Relaxed structures: HfZrSO

In HfZrSO, every Zr atom was replaced by Ti or Sn. Each began in the structure of HfZrSO, and the atoms and the lattice relaxed within its symmetry.

HfZrSO (P3m1), relaxed in PBEsol (VASP):
{"group": "P3m1", "cell": {"a": 3.178, "c": 6.541}, "sites": [["Hf", "1b", "1/3", "2/3", 0.7317], ["O", "1a", 0, 0, 0.5053], ["S", "1a", 0, 0, 0.9962], ["Zr", "1b", "1/3", "2/3", 0.2668]]}

HfTiSO (P3m1), held on the lattice of HfZrSO, relaxed in PBEsol (VASP):
{"group": "P3m1", "cell": {"a": 3.179, "c": 6.539}, "sites": [["Hf", "1b", "1/3", "2/3", 0.7289], ["O", "1a", 0, 0, 0.496], ["S", "1a", 0, 0, 0.013], ["Ti", "1b", "1/3", "2/3", 0.2621]]}
